Relaxed structures: In5As3Sb2

Films of In5As3Sb2 with (100) faces were cut to different thicknesses. Each has the bulk's composition, and bare surfaces. Indices refer to the conventional cell of the ordered crystal (I-4m2). On the cubic axes of the simpler crystal in which As and Sb aren't told apart, (100) is of the type {110}. The in-plane lattice was held at the bulk's, and all atoms relaxed.

The (100) surface of In5As3Sb2 (I-4m2), 4.4 Å film, relaxed in PBEsol (Quantum ESPRESSO):
20
Lattice="4.4373 0 0 0 31.1379 0 0 0 15.2203" pbc="T T F"
Sb 2.219 21.6 5.928
Sb 2.219 9.002 5.952
As 2.219 2.98 6.301
As 2.219 15.377 6.428
As 2.219 27.701 6.423
In 0 20.428 7.143
In 0 1.881 7.246
In 0 7.933 7.264
In 0 14.292 7.373
In 0 26.71 7.483
In 2.219 11.141 7.737
In 2.219 29.861 7.847
In 2.219 17.45 7.975
In 2.219 23.502 7.956
In 2.219 4.859 8.077
As 0 12.132 8.797
As 0 30.946 8.792
As 0 18.549 8.919
Sb 0 6.031 9.293
Sb 0 24.571 9.268

The (100) surface of In5As3Sb2 (I-4m2), 6.7 Å film, relaxed in PBEsol (Quantum ESPRESSO):
30
Lattice="4.4373 0 0 0 31.1379 0 0 0 17.4407" pbc="T T F"
Sb 2.219 9.576 6.131
Sb 2.219 21.698 6.139
As 2.219 3.007 6.311
As 2.219 15.596 6.308
As 2.219 28.208 6.307
In 0 1.713 6.945
In 0 8.089 6.893
In 0 14.304 6.947
In 0 20.234 6.94
In 0 26.894 6.908
In 2.219 4.175 8.72
Sb 0 5.942 8.72
In 2.219 10.8 8.72
As 0 12.341 8.72
In 2.219 16.759 8.72
As 0 18.292 8.72
In 2.219 22.94 8.72
Sb 0 24.715 8.72
In 2.219 29.363 8.72
As 0 30.89 8.72
In 0 1.713 10.495
In 0 8.089 10.548
In 0 14.304 10.493
In 0 20.234 10.5
In 0 26.894 10.532
As 2.219 3.007 11.13
As 2.219 15.596 11.133
As 2.219 28.208 11.134
Sb 2.219 9.576 11.309
Sb 2.219 21.698 11.302

The (100) surface of In5As3Sb2 (I-4m2), 8.9 Å film, relaxed in PBEsol (Quantum ESPRESSO):
40
Lattice="4.4373 0 0 0 31.1379 0 0 0 19.661" pbc="T T F"
Sb 2.219 9.564 6.08
Sb 2.219 21.617 6.074
As 2.219 2.946 6.263
As 2.219 28.264 6.26
As 2.219 15.593 6.359
In 0 8.162 7.004
In 0 27.007 6.97
In 0 1.748 7.071
In 0 20.306 7.126
In 0 14.379 7.151
In 2.219 4.325 8.517
In 2.219 23.135 8.458
In 2.219 10.9 8.578
In 2.219 16.928 8.643
In 2.219 29.478 8.611
Sb 0 24.836 8.73
Sb 0 6.024 8.793
As 0 12.382 8.842
As 0 30.952 8.824
As 0 18.402 8.904
As 2.219 2.833 10.757
As 2.219 15.383 10.837
As 2.219 27.951 10.819
Sb 2.219 9.267 10.931
Sb 2.219 21.593 10.868
In 0 1.359 11.018
In 0 13.909 11.05
In 0 19.894 11.144
In 0 26.469 11.083
In 0 7.566 11.203
In 2.219 4.737 12.535
In 2.219 29.948 12.51
In 2.219 17.317 12.59
In 2.219 11.438 12.691
In 2.219 23.731 12.657
As 0 0.024 13.302
As 0 12.695 13.401
As 0 18.515 13.398
Sb 0 6.048 13.587
Sb 0 25.133 13.581
